LiGaSe2 (P-4m2)

The starting structure is a calculated one from the Alexandria database (agm003091760).

How was it computed?
VASP relaxed the cell in r2SCAN, with PBE PAW potentials (Li_sv, Ga_d, Se), a 520 eV cutoff, Gaussian smearing of 0.02 eV. A copy was also relaxed with the hybrid HSE06 (VASP).

Computing times, on virtual CPUs of a shared Intel Xeon server
Method | k-points | One run
r2SCAN (VASP) | 7×7×5 | not given
r2SCAN+D3(BJ) (GPAW) | 7×7×5 | 60 s on 2 CPUs
LMBJ (VASP) | 7×7×5 | not given
r2SCAN50 (VASP) | 4×4×3 | not given
HSE06 (VASP) | 4×4×3 | not given
One run is the wall time to compute the 4-atom cell from scratch, at fixed geometry with those k-points, plus any analysis of its bands, orbitals and charges, which differs between methods. Semilocal runs correct the energies, forces and stresses of r2SCAN50 (VASP) and HSE06 (VASP) for a coarse k-mesh, and a single run's time leaves them out.

A mobility here is the drift mobility that phonons alone allow, with no impurities, defects or alloy disorder; a Hall mobility can be 0.6 to 2 times that. It is from the Boltzmann equation at the r2SCAN geometry, with bands fitted to a separate HSE06 run and spin–orbit coupling added. The phonons and couplings are PBEsol's, as the program for them takes no meta-GGA. The phonons are adjusted to match the speeds of sound and zone-centre vibrations of r2SCAN (VASP), and PBEsol's permittivity is lowered by a rule tuned to measured ones. In tests with r2SCAN the mobility was 0.7 to 1.2 times the highest measured one for the purest crystals (Si, Ge, GaAs and InP). Across 33 crystals this ratio was typically 1.3, as it was with PBEsol, and between 0.8 and 5 in four cases out of five. A change of under about 10% can be numerical. The HSE06 k-mesh is coarse, which can put its gap about 0.05 eV off.

What does the calculation predict?
Method | Band gap (eV) | Formation energy (eV/atom) | Volume per atom (Å³) | Electron mobility at 300 K (mean over directions), in cm²/(V s)
r2SCAN | 1.80 | −1.044 | 22.99 | 378
HSE06 | 2.34 | −1.029 | 23.13 | n/a

In r2SCAN the gap is direct; the valence edge is mainly Se p; the conduction edge is mainly Ga s, Se s and Se p. r2SCAN50 typically makes a semiconductor's gap 2.2 eV too wide. The hybrid r2SCAN50 in the program VASP disagrees on the band gap, giving 5.02 eV. All-electron LDA in the program FLEUR disagrees on the band gap, giving 1.14 eV.

What has been measured?
A sample of this composition has been made, with a cell that fits I-42d (Jomaa, 2023).

What is known of its stability?
At 0 K, r2SCAN finds no imaginary vibration at the zone centre.

Where are the atoms?
The crystal is tetragonal (P-4m2). Its primitive cell in fractional coordinates:
a, b, c = 3.908, 3.908, 6.023 Å; α, β, γ = 90°, 90°, 90°
Li 0 0 0
Ga 0.5 0.5 0.5
Se 0 0.5 0.2608
Se 0.5 0 0.7392